Computed properties of TiV2CrN4 (Imma)

TiV2CrN4 was derived from TiV2CrN4 (P2/m; itself made from TiN by substitution) by rearranging the V and Cr atoms into a pattern of space group Imma.

We optimised the atoms and lattice with plane-wave PBEsol in VASP, keeping the symmetry. We then ran r2SCAN (VASP) on the result. For comparison we relaxed it with the machine-learned potential MACE-MPA-0.

Computing times, on virtual CPUs of a shared Intel Xeon server
Method | k-points | One run
PBEsol (VASP) | 6×6×6 | not given
r2SCAN (VASP) | 6×6×6 | not given
HSE06 (VASP) | 4×4×4 | not given
MACE-MPA-0 | n/a | under 1 s on 1 CPU
PBEsol+DMFT (w2dynamics) | 8×8×8 | 23 min on 12 CPUs
One run is the wall time to compute the 16-atom cell from scratch, at fixed geometry with those k-points, plus any analysis of its bands, orbitals and charges, which differs between methods. DMFT's k-points and times are for primitive cells, which can have fewer atoms, and one run covers its bands and all the iterations of its loop.

A machine-learned potential finds that this structure, once disturbed, distorts and gains at least 20 meV per atom. The density of states is a broadened average over interpolated bands, and can be 20% or more from the value at the Fermi level itself. Bulk TiV2CrN4 (Imma order with 62% unlike pairs) was computed with parallel spins. At its relaxed geometry under PBEsol, one antiparallel start ends about 95 meV per magnetic atom higher, and no other order was tried. A review of the runs doubts the spin moment per atom, density of states and formation energy from r2SCAN (VASP), as the run may have ended in a false, metastable or unconverged electronic or spin state.

data_TiV2CrN4
_symmetry_space_group_name_H-M 'Imma'
_symmetry_Int_Tables_number 74
_cell_length_a 5.818
_cell_length_b 8.212
_cell_length_c 5.809
_cell_angle_alpha 90
_cell_angle_beta 90
_cell_angle_gamma 90
loop_
_atom_site_label
_atom_site_fract_x
_atom_site_fract_y
_atom_site_fract_z
N1 0 0.25 0.4976
N2 0 0.25 0.0033
N3 0.25 0.0015 0.25
Ti1 0.25 0.25 0.75
V1 0 0 0
Cr1 0 0 0.5
V2 0.25 0.25 0.25

Property | Method and value
Formation energy (eV/atom) | MACE-MPA-0 gives −1.072
Spin moment per atom (μB) | r2SCAN gives 0.61
Volume per atom (Å³) | MACE-MPA-0 gives 8.69
Bulk modulus (GPa) | MACE-MPA-0 gives 256
Density of states within 0.4 eV of E_F (states/eV per atom) | r2SCAN gives 0.59

Dynamical mean-field theory (PBEsol+DMFT in w2dynamics; U = 5.7 eV and J = 0.7 eV on Cr d; U = 4.6 eV and J = 0.57 eV on Ti d; U = 5.8 eV and J = 0.64 eV on V d; a static U of 6 eV on N p) describes the paramagnet at 600 K. Such results depend on U and J, and some true Mott insulators stay metals. The paramagnet is a bad metal, in which d electrons of Cr scatter too strongly to form quasiparticles, so it has no mass enhancement. It has unscreened d moments of up to 2.1 μB.

At 0 K, MACE-MPA-0 finds it unstable, with imaginary vibration at the zone centre (down to 109i cm⁻¹).